Relaxed structures: V3Ge

A uniaxial stress strained V3Ge along [111]. Positive strain is tensile. The atoms and the rest of the lattice relaxed, so that the only stress is the imposed one.

V3Ge (Pm-3n), +1% uniaxial strain along [111], relaxed in r2SCAN (VASP):
{"group": "R-3c", "cell": {"a": 6.678, "c": 8.291}, "sites": [["Ge", "6b", 0, 0, 0], ["V", "18e", 0, 0.2481, 0.75]]}

V3Ge (Pm-3n), +1% uniaxial strain along [111], relaxed in PBEsol (GPAW):
{"group": "R-3c", "cell": {"a": 6.647, "c": 8.253}, "sites": [["Ge", "6b", 0, 0, 0], ["V", "18e", 0, 0.2478, 0.75]]}

V3Ge (Pm-3n), +2% uniaxial strain along [111], relaxed in r2SCAN (VASP):
{"group": "R-3c", "cell": {"a": 6.655, "c": 8.374}, "sites": [["Ge", "6b", 0, 0, 0], ["V", "18e", 0, 0.2463, 0.75]]}

V3Ge (Pm-3n), +2% uniaxial strain along [111], relaxed in PBEsol (GPAW):
{"group": "R-3c", "cell": {"a": 6.624, "c": 8.335}, "sites": [["Ge", "6b", 0, 0, 0], ["V", "18e", 0, 0.2457, 0.75]]}

V3Ge (Pm-3n), +3% uniaxial strain along [111], relaxed in r2SCAN (VASP):
{"group": "R-3c", "cell": {"a": 6.634, "c": 8.456}, "sites": [["Ge", "6b", 0, 0, 0], ["V", "18e", 0, 0.2448, 0.75]]}

V3Ge (Pm-3n), +3% uniaxial strain along [111], relaxed in PBEsol (GPAW):
{"group": "R-3c", "cell": {"a": 6.602, "c": 8.416}, "sites": [["Ge", "6b", 0, 0, 0], ["V", "18e", 0, 0.244, 0.75]]}

V3Ge (Pm-3n), +3% uniaxial strain along [111], other dimensions held, relaxed in r2SCAN (VASP):
{"group": "R-3c", "cell": {"a": 6.703, "c": 8.456}, "sites": [["Ge", "6b", 0, 0, 0], ["V", "18e", 0, 0.246, 0.75]]}

V3Ge (Pm-3n), +3% uniaxial strain along [111], other dimensions held, relaxed in PBEsol (GPAW):
{"group": "R-3c", "cell": {"a": 6.672, "c": 8.416}, "sites": [["Ge", "6b", 0, 0, 0], ["V", "18e", 0, 0.2451, 0.75]]}
